Orthorhombic SnPb7 from first principles

This crystal was built from GeSi7 (Pmm2; itself made from Si by substitution) by replacing Ge by Sn, then replacing Si by Pb.

The geometry is from PBE (our DFT code, 420 eV cutoff) under symmetry constraints. Values from the machine-learned potential MACE-MPA-0 follow a separate relaxation.

Computing times, on virtual CPUs of a shared Intel Xeon (Granite Rapids) server
Method | k-points | One run
PBE (our DFT code) | 8×4×6 | 3.3 min on 2 CPUs
revTPSS (VASP) | 8×4×6 | not given
MACE-MPA-0 | n/a | under 1 s on 1 CPU
One run is the wall time to compute the 8-atom cell from scratch, at fixed geometry with those k-points, plus any analysis of its bands, orbitals and charges, which differs between methods.

A machine-learned potential finds that this structure, once disturbed, distorts and gains at least 219 meV per atom. The density of states is a broadened average over interpolated bands, and can be 20% or more from the value at the Fermi level itself.

Formation energy (eV/atom): PBE gives 0.228, MACE-MPA-0 gives 0.268
Volume per atom (Å³): PBE gives 43.09, MACE-MPA-0 gives 41.67
Bulk modulus (GPa): MACE-MPA-0 gives 25
Density of states at E_F (states/eV per atom): PBE gives 0.29

It has no band gap in PBE, and the states at the Fermi level are mainly Pb p. Local-orbital LDA in the program CP2K disagrees on the volume per atom, giving 36.63 Å³.

At 0 K, MACE-MPA-0 finds no imaginary vibration in a supercell of 32 atoms. In PBE it is unstable against its elements.

Orthorhombic, Pmm2 (No. 25), with a = 4.944 Å, b = 9.905 Å, c = 7.040 Å
Pb 2h (1/2, 0.245, 0.754), 2g (0, 0.247, 0.500), 1b (0, 1/2, 0.254), 1d (1/2, 1/2, 0.000), 1a (0, 0, 0.239)
Sn 1c (1/2, 0, 0.000)